Crystal record: W3TaGe2Si6 (C2/m)

This crystal was built from W3MoGe2Si6 (C2/m; itself made from WSi2 by substitution) by replacing Mo by Ta.

How was it computed?
The geometry is from PBE (VASP, 500 eV cutoff) under symmetry constraints. Values from the machine-learned potential SevenNet-l3i5 follow a separate relaxation.

Computing times, on virtual CPUs of a shared server
Method | k-points | One run
PBE (VASP) | 11×11×3 | not given
r2SCAN (GPAW) | 11×11×3 | 6.1 min on 8 CPUs
SevenNet-l3i5 | n/a | under 1 s on 1 CPU
One run is the wall time to compute the 12-atom cell from scratch, at fixed geometry with those k-points, plus any analysis of its bands, orbitals and charges, which differs between methods.

The density of states is a broadened average over interpolated bands, and can be 20% or more from the value at the Fermi level itself.

Where are the atoms?
The crystal is monoclinic (C2/m). Its primitive cell in POSCAR format:
W3TaGe2Si6
1.0
1.2721 -1.6364 4.1495
1.2721 1.6364 4.1495
-12.7052 0 -0.0227
Si Ge Ta W
6 2 1 3
Direct
0.4947 0.4947 0.8305
0.5053 0.5053 0.1695
0.9981 0.9981 0.3334
0.7484 0.7484 0.4151
0.2516 0.2516 0.5849
0.0019 0.0019 0.6666
0.2487 0.2487 0.9137
0.7513 0.7513 0.0863
0.5 0.5 0.5
0.7505 0.7505 0.7482
0 0 0
0.2495 0.2495 0.2518

What does the calculation predict?
Property | PBE | SevenNet-l3i5
Formation energy (eV/atom) | −0.238 | −0.271
Volume per atom (Å³) | 14.37 | 14.40
Bulk modulus (GPa) | n/a | 213
Density of states within 0.4 eV of E_F (states/eV per atom) | 0.23 | n/a

It has no band gap in PBE, and the states at the Fermi level are mainly W d and Ta d.

What is known of its stability?
At 0 K, SevenNet-l3i5 finds no imaginary vibration in a supercell of 48 atoms.